Relaxed structures: VRh

In VRh, one Rh atom in 16 was replaced by Cd or In. All runs used one cell of 32 atoms, in which the atoms and the lattice relaxed.

VRh (P4/mmm), relaxed in r2SCAN+D3(BJ):
{"group": "P4/mmm", "cell": {"a": 2.702, "c": 3.616}, "sites": [["Rh", "1d", 0.5, 0.5, 0.5], ["V", "1a", 0, 0, 0]]}

Cd substituting for Rh in VRh (P4/mmm), 1 in 16, relaxed in r2SCAN:
{"group": "I4/mmm", "cell": {"a": 7.693, "c": 14.672}, "sites": [["Cd", "2b", 0, 0, 0.5], ["Rh", "2a", 0, 0, 0], ["Rh", "4c", 0, 0.5, 0], ["Rh", "4d", 0, 0.5, 0.25], ["Rh", "4e", 0, 0, 0.2637], ["Rh", "8f", 0.25, 0.25, 0.25], ["Rh", "8h", 0.2496, 0.2496, 0], ["V", "16n", 0, 0.2386, 0.1263], ["V", "16n", 0, 0.2674, 0.3725]]}

Cd substituting for Rh in VRh (P4/mmm), 1 in 16, relaxed in PBEsol:
{"group": "I4/mmm", "cell": {"a": 7.638, "c": 14.631}, "sites": [["Cd", "2b", 0, 0, 0.5], ["Rh", "2a", 0, 0, 0], ["Rh", "4c", 0, 0.5, 0], ["Rh", "4d", 0, 0.5, 0.25], ["Rh", "4e", 0, 0, 0.2607], ["Rh", "8f", 0.25, 0.25, 0.25], ["Rh", "8h", 0.2496, 0.2496, 0], ["V", "16n", 0, 0.2406, 0.126], ["V", "16n", 0, 0.2657, 0.3723]]}

Cd substituting for Rh in VRh (P4/mmm), 1 in 16, relaxed in r2SCAN+D3(BJ):
{"group": "I4/mmm", "cell": {"a": 7.651, "c": 14.603}, "sites": [["Cd", "2b", 0, 0, 0.5], ["Rh", "2a", 0, 0, 0], ["Rh", "4c", 0, 0.5, 0], ["Rh", "4d", 0, 0.5, 0.25], ["Rh", "4e", 0, 0, 0.2632], ["Rh", "8f", 0.25, 0.25, 0.25], ["Rh", "8h", 0.2497, 0.2497, 0], ["V", "16n", 0, 0.2389, 0.1263], ["V", "16n", 0, 0.2669, 0.3726]]}

Cd substituting for Rh in VRh (P4/mmm), 1 in 16, relaxed in HSE06:
{"group": "I4/mmm", "cell": {"a": 7.674, "c": 14.563}, "sites": [["Cd", "2b", 0, 0, 0.5], ["Rh", "2a", 0, 0, 0], ["Rh", "4c", 0, 0.5, 0], ["Rh", "4d", 0, 0.5, 0.25], ["Rh", "4e", 0, 0, 0.2713], ["Rh", "8f", 0.25, 0.25, 0.25], ["Rh", "8h", 0.2497, 0.2497, 0], ["V", "16n", 0, 0.2326, 0.1269], ["V", "16n", 0, 0.2714, 0.373]]}

In substituting for Rh in VRh (P4/mmm), 1 in 16, relaxed in r2SCAN:
{"group": "I4/mmm", "cell": {"a": 7.689, "c": 14.724}, "sites": [["In", "2b", 0, 0, 0.5], ["Rh", "2a", 0, 0, 0], ["Rh", "4c", 0, 0.5, 0], ["Rh", "4d", 0, 0.5, 0.25], ["Rh", "4e", 0, 0, 0.264], ["Rh", "8f", 0.25, 0.25, 0.25], ["Rh", "8h", 0.2495, 0.2495, 0], ["V", "16n", 0, 0.2385, 0.1261], ["V", "16n", 0, 0.2687, 0.3716]]}

In substituting for Rh in VRh (P4/mmm), 1 in 16, relaxed in PBEsol:
{"group": "I4/mmm", "cell": {"a": 7.635, "c": 14.685}, "sites": [["In", "2b", 0, 0, 0.5], ["Rh", "2a", 0, 0, 0], ["Rh", "4c", 0, 0.5, 0], ["Rh", "4d", 0, 0.5, 0.25], ["Rh", "4e", 0, 0, 0.2613], ["Rh", "8f", 0.25, 0.25, 0.25], ["Rh", "8h", 0.2493, 0.2493, 0], ["V", "16n", 0, 0.2402, 0.1259], ["V", "16n", 0, 0.2672, 0.3715]]}

In substituting for Rh in VRh (P4/mmm), 1 in 16, relaxed in r2SCAN+D3(BJ):
{"group": "I4/mmm", "cell": {"a": 7.647, "c": 14.656}, "sites": [["In", "2b", 0, 0, 0.5], ["Rh", "2a", 0, 0, 0], ["Rh", "4c", 0, 0.5, 0], ["Rh", "4d", 0, 0.5, 0.25], ["Rh", "4e", 0, 0, 0.2635], ["Rh", "8f", 0.25, 0.25, 0.25], ["Rh", "8h", 0.2496, 0.2496, 0], ["V", "16n", 0, 0.2388, 0.1261], ["V", "16n", 0, 0.2682, 0.3718]]}

In substituting for Rh in VRh (P4/mmm), 1 in 16, relaxed in HSE06:
{"group": "I4/mmm", "cell": {"a": 7.668, "c": 14.616}, "sites": [["In", "2b", 0, 0, 0.5], ["Rh", "2a", 0, 0, 0], ["Rh", "4c", 0, 0.5, 0], ["Rh", "4d", 0, 0.5, 0.25], ["Rh", "4e", 0, 0, 0.2718], ["Rh", "8f", 0.25, 0.25, 0.25], ["Rh", "8h", 0.2498, 0.2498, 0], ["V", "16n", 0, 0.2329, 0.1265], ["V", "16n", 0, 0.2726, 0.372]]}
